Relaxed structures: MgGaAlSeS2Te

In MgGaAlSeS2Te, every Mg atom was replaced by Zn or Cd. Each began in the structure of MgGaAlSeS2Te, and the atoms and the lattice relaxed within its symmetry.

MgGaAlSeS2Te (P1), relaxed in rVV10 (VASP):
7
Lattice="-5.6841 0.0055 0.0063 0.233 -5.9422 -0.0045 2.6684 2.8145 5.3826" pbc="T T T"
Ga -2.835 -2.891 0.04
Se -4.341 -1.551 1.474
Te -1.233 -4.264 1.625
Al -3.001 -0.081 2.858
S -1.503 -1.391 3.997
S 1.212 1.231 4.016
Mg -2.793 -3.109 5.259

MgGaAlSeS2Te (P1), relaxed in vdW-DF3-opt2 (Quantum ESPRESSO):
7
Lattice="-5.6342 -0.0047 -0.0008 0.2204 -5.9008 -0.0076 2.6566 2.8029 5.3113" pbc="T T T"
Ga -2.819 -2.876 0.036
Se -4.304 -1.559 1.456
Te -1.228 -4.226 1.603
Al -2.97 -0.083 2.806
S -1.468 -1.382 3.932
S 1.192 1.23 3.958
Mg -2.767 -3.092 5.178

MgGaAlSeS2Te (P1), relaxed in HISS (our DFT code):
7
Lattice="-5.6521 0.0096 0.0088 0.236 -5.9139 0.0055 2.6489 2.7901 5.2948" pbc="T T T"
Ga -2.818 -2.871 0.038
Se -4.253 -1.522 1.418
Te -1.284 -4.265 1.577
Al -2.983 -0.083 2.818
S -1.515 -1.345 3.975
S 1.217 1.167 3.987
Mg -2.774 -3.101 5.189

MgGaAlSeS2Te (P1), relaxed in AM05 (SIESTA):
7
Lattice="-5.6835 0.0027 0.0017 0.2301 -5.9509 -0.0032 2.6737 2.819 5.3203" pbc="T T T"
Ga -2.838 -2.899 0.031
Se -4.314 -1.564 1.456
Te -1.258 -4.262 1.608
Al -2.992 -0.076 2.821
S -1.488 -1.377 3.947
S 1.199 1.214 3.966
Mg -2.791 -3.119 5.201

ZnGaAlSeS2Te (P1), relaxed in PBEsol (our DFT code):
7
Lattice="-5.5149 0.0054 0.0206 0.2264 -5.5913 -0.0086 2.5757 2.6521 5.3536" pbc="T T T"
Ga -2.747 -2.719 0.012
Se -4.248 -1.455 1.427
Te -1.143 -4.013 1.58
Al -2.915 -0.076 2.859
S -1.474 -1.416 4.006
S 1.176 1.257 4.008
Zn 2.759 -2.912 5.299

ZnGaAlSeS2Te (P1), relaxed in vdW-DF3-opt2 (Quantum ESPRESSO):
7
Lattice="-5.5444 -0.003 0.0151 0.219 -5.621 -0.0155 2.599 2.6771 5.3813" pbc="T T T"
Ga -2.767 -2.74 0.006
Se -4.275 -1.472 1.442
Te -1.15 -4.031 1.589
Al -2.93 -0.078 2.865
S -1.473 -1.421 4.008
S 1.185 1.276 4.016
Zn 2.773 -2.917 5.319

ZnGaAlSeS2Te (P1), relaxed in r2SCAN+SOC (our DFT code):
7
Lattice="-5.5657 0.0056 0.0207 0.2286 -5.6441 -0.0072 2.5995 2.6757 5.4043" pbc="T T T"
Ga -2.772 -2.742 0.009
Se -4.247 -1.441 1.421
Te -1.191 -4.079 1.571
Al -2.945 -0.079 2.891
S -1.512 -1.396 4.067
S 1.21 1.235 4.067
Zn 2.786 -2.942 5.353

ZnGaAlSeS2Te (P1), relaxed in HISS (our DFT code):
7
Lattice="-5.5472 0.0128 0.0242 0.2352 -5.6369 -0.0033 2.5839 2.665 5.3792" pbc="T T T"
Ga -2.758 -2.736 0.012
Se -4.218 -1.433 1.409
Te -1.195 -4.072 1.566
Al -2.935 -0.076 2.88
S -1.515 -1.381 4.059
S 1.205 1.21 4.054
Zn 2.776 -2.945 5.333

ZnGaAlSeS2Te (P1), relaxed in HSE06 (VASP):
7
Lattice="-5.5766 0.0124 0.0236 0.2359 -5.6671 -0.0036 2.5984 2.6798 5.394" pbc="T T T"
Ga -2.773 -2.751 0.011
Se -4.246 -1.446 1.423
Te -1.197 -4.091 1.578
Al -2.95 -0.076 2.888
S -1.52 -1.391 4.06
S 1.209 1.221 4.055
Zn 2.792 -2.96 5.35

ZnGaAlSeS2Te (P1), relaxed in AM05 (SIESTA):
7
Lattice="-5.5675 0.0108 0.0205 0.234 -5.6476 -0.0111 2.598 2.6786 5.4077" pbc="T T T"
Ga -2.769 -2.748 0.007
Se -4.275 -1.467 1.448
Te -1.158 -4.048 1.598
Al -2.939 -0.068 2.892
S -1.489 -1.418 4.039
S 1.184 1.26 4.04
Zn 2.783 -2.942 5.349

CdGaAlSeS2Te (P1), relaxed in PBEsol (our DFT code):
7
Lattice="-5.6677 0.0187 0.0104 0.2462 -5.8766 -0.0049 2.6503 2.7772 5.3004" pbc="T T T"
Ga -2.817 -2.85 0.006
Se -4.276 -1.583 1.469
Te -1.255 -4.158 1.624
Al -2.983 -0.076 2.811
S -1.459 -1.362 3.903
S 1.171 1.191 3.91
Cd 2.85 -3.067 5.256

CdGaAlSeS2Te (P1), relaxed in rVV10 (VASP):
7
Lattice="-5.7639 0.0183 0.009 0.2497 -5.9954 -0.0059 2.6971 2.8346 5.3877" pbc="T T T"
Ga -2.862 -2.911 0.003
Se -4.344 -1.616 1.508
Te -1.282 -4.244 1.66
Al -3.034 -0.079 2.859
S -1.487 -1.372 3.951
S 1.199 1.202 3.96
Cd 2.896 -3.124 5.342

CdGaAlSeS2Te (P1), relaxed in vdW-DF3-opt2 (Quantum ESPRESSO):
7
Lattice="-5.6954 0.0109 0.0044 0.2393 -5.9168 -0.0125 2.6728 2.807 5.3246" pbc="T T T"
Ga -2.836 -2.876 0.002
Se -4.301 -1.606 1.487
Te -1.261 -4.181 1.634
Al -2.996 -0.077 2.814
S -1.454 -1.364 3.899
S 1.177 1.208 3.913
Cd 2.864 -3.079 5.27

CdGaAlSeS2Te (P1), relaxed in r2SCAN+SOC (our DFT code):
7
Lattice="-5.7368 0.0136 0.009 0.2437 -5.9603 0.0002 2.6866 2.8148 5.336" pbc="T T T"
Se -4.283 -1.579 1.458
Te -1.322 -4.254 1.612
Al -3.021 -0.084 2.836
S -1.503 -1.344 3.955
S 1.213 1.166 3.964
Cd 2.889 -3.113 5.293
Ga -0.167 -0.077 5.34

CdGaAlSeS2Te (P1), relaxed in HISS (our DFT code):
7
Lattice="-5.7112 0.02 0.0149 0.2494 -5.9342 0.0035 2.6659 2.7961 5.3205" pbc="T T T"
Se -4.252 -1.558 1.443
Te -1.321 -4.238 1.606
Al -3.009 -0.081 2.834
S -1.51 -1.332 3.962
S 1.209 1.143 3.964
Cd 2.87 -3.104 5.282
Ga -0.17 -0.081 5.328

CdGaAlSeS2Te (P1), relaxed in HSE06 (VASP):
7
Lattice="-5.7453 0.0192 0.0142 0.2499 -5.9631 0.0028 2.683 2.8108 5.337" pbc="T T T"
Se -4.279 -1.572 1.457
Te -1.327 -4.255 1.618
Al -3.026 -0.081 2.842
S -1.516 -1.342 3.962
S 1.214 1.154 3.964
Cd 2.886 -3.118 5.306
Ga -0.17 -0.081 5.34

CdGaAlSeS2Te (P1), relaxed in AM05 (SIESTA):
7
Lattice="-5.7168 0.0186 0.0111 0.2482 -5.9299 -0.0059 2.6728 2.8033 5.3698" pbc="T T T"
Ga -2.839 -2.884 0.005
Se -4.302 -1.586 1.485
Te -1.272 -4.202 1.642
Al -3.005 -0.07 2.854
S -1.48 -1.37 3.957
S 1.184 1.195 3.963
Cd 2.867 -3.093 5.32

CdGaAlSeS2Te (P1), held on the lattice of MgGaAlSeS2Te, relaxed in r2SCAN (our DFT code):
7
Lattice="-5.6743 0.0018 0.0052 0.2288 -5.9255 0.0009 2.6666 2.8035 5.3217" pbc="T T T"
Ga -2.83 -2.881 0.007
Se -4.258 -1.589 1.466
Te -1.303 -4.225 1.616
Al -2.987 -0.091 2.821
S -1.469 -1.35 3.932
S 1.191 1.174 3.948
Cd 2.859 -3.088 5.269

CdGaAlSeS2Te (P1), held on the lattice of MgGaAlSeS2Te, relaxed in PBEsol (our DFT code):
7
Lattice="-5.624 0 0 0.2249 -5.9004 0 2.6487 2.7935 5.2539" pbc="T T T"
Ga -2.808 -2.872 0.01
Se -4.264 -1.606 1.465
Te -1.25 -4.181 1.619
Al -2.954 -0.09 2.774
S -1.429 -1.379 3.855
S 1.164 1.202 3.876
Cd 2.835 -3.073 5.197

CdGaAlSeS2Te (P1), held on the lattice of MgGaAlSeS2Te, relaxed in vdW-DF3-opt2 (Quantum ESPRESSO):
7
Lattice="-5.6339 -0.0046 -0.0007 0.2205 -5.9007 -0.0075 2.6563 2.8027 5.3111" pbc="T T T"
Ga -2.815 -2.877 0.007
Se -4.277 -1.619 1.493
Te -1.247 -4.172 1.639
Al -2.962 -0.088 2.799
S -1.422 -1.375 3.88
S 1.158 1.215 3.904
Cd 2.835 -3.065 5.248

CdGaAlSeS2Te (P1), held on the lattice of MgGaAlSeS2Te, relaxed in r2SCAN+SOC (our DFT code):
7
Lattice="-5.6745 0.0025 0.0053 0.2295 -5.9253 0.0014 2.6663 2.8027 5.323" pbc="T T T"
Ga -2.83 -2.88 0.007
Se -4.259 -1.589 1.466
Te -1.302 -4.225 1.616
Al -2.988 -0.091 2.823
S -1.469 -1.351 3.934
S 1.191 1.174 3.949
Cd 2.86 -3.089 5.272

CdGaAlSeS2Te (P1), held on the lattice of MgGaAlSeS2Te, relaxed in HISS (our DFT code):
7
Lattice="-5.6513 0.0093 0.0088 0.2357 -5.9135 0.0055 2.6487 2.79 5.2959" pbc="T T T"
Ga -2.814 -2.873 0.011
Se -4.229 -1.571 1.448
Te -1.301 -4.22 1.607
Al -2.975 -0.088 2.812
S -1.475 -1.342 3.929
S 1.191 1.153 3.941
Cd 2.845 -3.088 5.249

CdGaAlSeS2Te (P1), held on the lattice of MgGaAlSeS2Te, relaxed in HSE06 (VASP):
7
Lattice="-5.6757 0.0091 0.0096 0.2364 -5.9179 0.0036 2.6595 2.7938 5.3162" pbc="T T T"
Ga -2.825 -2.875 0.006
Se -4.252 -1.582 1.465
Te -1.301 -4.215 1.622
Al -2.988 -0.087 2.824
S -1.477 -1.349 3.931
S 1.189 1.165 3.94
Cd 2.854 -3.089 5.277

CdGaAlSeS2Te (P1), held on the lattice of MgGaAlSeS2Te, relaxed in AM05 (SIESTA):
7
Lattice="-5.683 0.0022 0.0016 0.2295 -5.9508 -0.0031 2.6739 2.8191 5.3211" pbc="T T T"
Ga -2.834 -2.903 0.008
Se -4.293 -1.605 1.479
Te -1.268 -4.222 1.635
Al -2.982 -0.081 2.817
S -1.455 -1.383 3.908
S 1.178 1.206 3.925
Cd 2.855 -3.099 5.259
